Relaxed structures: CoCuF6

In CoCuF6, one Cu atom in 4 was replaced by Ag or Cd. All runs used one cell of 32 atoms, in which the atoms and the lattice relaxed.

CoCuF6 (C2/m), spin-polarized, relaxed in r2SCAN+rVV10:
{"group": "C2/m", "cell": {"a": 4.771, "b": 8.213, "c": 4.77, "beta": 103.94}, "sites": [["Co", "2d", 0, 0.5, 0.5], ["Cu", "2a", 0, 0, 0], ["F", "4i", 0.2426, 0.5, 0.2506], ["F", "8j", 0.243, 0.1497, 0.2476]]}

CoCuF6 (C2/m), spin-polarized, relaxed in rVV10 (doubtful):
{"group": "C2/m", "cell": {"a": 4.873, "b": 8.238, "c": 4.855, "beta": 106.33}, "sites": [["Co", "2d", 0, 0.5, 0.5], ["Cu", "2a", 0, 0, 0], ["F", "4i", 0.2352, 0.5, 0.2711], ["F", "8j", 0.2355, 0.3509, 0.7411]]}

Ag substituting for Cu in CoCuF6 (C2/m), 1 in 4, spin-polarized, relaxed in r2SCAN+rVV10 (doubtful):
{"group": "C2/m", "cell": {"a": 11.752, "b": 8.185, "c": 9.654, "beta": 127.03}, "sites": [["Ag", "2a", 0, 0, 0], ["Co", "4i", 0.2423, 0.5, 0.6116], ["Co", "4i", 0.2459, 0.5, 0.1289], ["Cu", "2c", 0, 0, 0.5], ["Cu", "4i", 0.0055, 0.5, 0.7544], ["F", "4i", 0.1226, 0.5, 0.1853], ["F", "4i", 0.1263, 0.5, 0.6836], ["F", "4i", 0.1311, 0, 0.4415], ["F", "4i", 0.1344, 0, 0.9298], ["F", "8j", 0.1176, 0.35, 0.4271], ["F", "8j", 0.1231, 0.1483, 0.6807], ["F", "8j", 0.1236, 0.3498, 0.9371], ["F", "8j", 0.1366, 0.155, 0.2054]]}

Ag substituting for Cu in CoCuF6 (C2/m), 1 in 4, spin-polarized, relaxed in rVV10 (doubtful):
{"group": "C2/m", "cell": {"a": 12.08, "b": 8.219, "c": 9.911, "beta": 127.44}, "sites": [["Ag", "2a", 0, 0, 0], ["Co", "4i", 0.1225, 0.5, 0.8713], ["Co", "4i", 0.1357, 0, 0.398], ["Cu", "2d", 0, 0.5, 0.5], ["Cu", "4i", 0.2489, 0, 0.7571], ["F", "4i", 0.04, 0, 0.6689], ["F", "4i", 0.0454, 0.5, 0.18], ["F", "4i", 0.1847, 0.5, 0.5279], ["F", "4i", 0.2011, 0, 0.055], ["F", "8j", 0.0692, 0.3496, 0.6872], ["F", "8j", 0.0892, 0.1518, 0.241], ["F", "8j", 0.1843, 0.3471, 0.062], ["F", "8j", 0.1862, 0.1488, 0.5677]]}

Cd substituting for Cu in CoCuF6 (C2/m), 1 in 4, spin-polarized, relaxed in r2SCAN+rVV10:
{"group": "C2/m", "cell": {"a": 11.89, "b": 8.203, "c": 9.711, "beta": 127.26}, "sites": [["Cd", "2a", 0, 0, 0], ["Co", "4i", 0.2407, 0.5, 0.611], ["Co", "4i", 0.2463, 0.5, 0.1321], ["Cu", "2c", 0, 0, 0.5], ["Cu", "4i", 0.0064, 0.5, 0.7568], ["F", "4i", 0.1259, 0.5, 0.1912], ["F", "4i", 0.126, 0.5, 0.6856], ["F", "4i", 0.1365, 0, 0.45], ["F", "4i", 0.1431, 0, 0.9361], ["F", "8j", 0.1151, 0.3516, 0.4288], ["F", "8j", 0.1195, 0.3495, 0.9395], ["F", "8j", 0.1221, 0.1486, 0.6816], ["F", "8j", 0.1502, 0.1585, 0.2267]]}

Cd substituting for Cu in CoCuF6 (C2/m), 1 in 4, spin-polarized, relaxed in rVV10 (doubtful):
{"group": "C2/m", "cell": {"a": 12.214, "b": 8.197, "c": 9.745, "beta": 127.3}, "sites": [["Cd", "2a", 0, 0, 0], ["Co", "4i", 0.1185, 0.5, 0.8693], ["Co", "4i", 0.1328, 0, 0.3952], ["Cu", "2d", 0, 0.5, 0.5], ["Cu", "4i", 0.2493, 0.5, 0.2407], ["F", "4i", 0.0414, 0, 0.6728], ["F", "4i", 0.0496, 0.5, 0.1844], ["F", "4i", 0.1942, 0.5, 0.541], ["F", "4i", 0.2102, 0, 0.0713], ["F", "8j", 0.0656, 0.352, 0.6947], ["F", "8j", 0.084, 0.1546, 0.2338], ["F", "8j", 0.1764, 0.3506, 0.0453], ["F", "8j", 0.1843, 0.1499, 0.5681]]}
